SnGe2Si7C2 (Cm)

This crystal was derived from Ge3Si7C2 (Cm; itself made from Si by substitution) by replacing 33.3% of the Ge by Sn in an ordered pattern.

We optimised the atoms and lattice with plane-wave r2SCAN in VASP, keeping the symmetry. For comparison we relaxed it with PBEsol (VASP) and the machine-learned potential PET-OMat-S.

Computing times, on virtual CPUs of a shared Intel Xeon server
Method | k-points | One run
r2SCAN (VASP) | 9×5×9 | not given
r2SCAN (GPAW) | 9×5×9 | 14 min on 8 CPUs
PBEsol (VASP) | 9×5×9 | not given
LAK (VASP) | 9×5×9 | not given
PET-OMat-S | n/a | under 1 s on 1 CPU
One run is the wall time to compute the 12-atom cell from scratch, at fixed geometry with those k-points, plus any analysis of its bands, orbitals and charges, which differs between methods.

The formation energy's elemental references include diamond-cubic C. The density of states is a broadened average over interpolated bands, and can be 20% or more from the value at the Fermi level itself.

The crystal is monoclinic (Cm). Its primitive cell in fractional coordinates:
a, b, c = 3.611, 7.514, 8.243 Å; α, β, γ = 103.22°, 102.65°, 90°
C 0.2619 0.8844 0.5239
C 0.4917 0.7626 0.9834
Si 0.8235 0.9115 0.647
Si 0.5572 0.5754 0.1144
Si 0.9258 0.7298 0.8517
Si 0.9159 0.1966 0.8317
Si 0.5062 0.2463 0.0125
Si 0.8451 0.4281 0.6903
Si 0.5768 0.9963 0.1536
Sn 0.1697 0.6163 0.3394
Ge 0.2515 0.3619 0.503
Ge 0.1746 0.0409 0.3492

At 0 K, PET-OMat-S finds no imaginary vibration in a supercell of 24 atoms. In r2SCAN it is unstable against its elements.

Property | Method and value
Formation energy (eV/atom) | r2SCAN gives 0.290, PBEsol gives 0.276, PET-OMat-S gives 0.283
Volume per atom (Å³) | r2SCAN gives 17.68, PBEsol gives 17.51, PET-OMat-S gives 17.98
Bulk modulus (GPa) | PET-OMat-S gives 90
Density of states within 0.4 eV of E_F (states/eV per atom) | r2SCAN gives 0.09, PBEsol gives 0.13

It has no band gap in r2SCAN.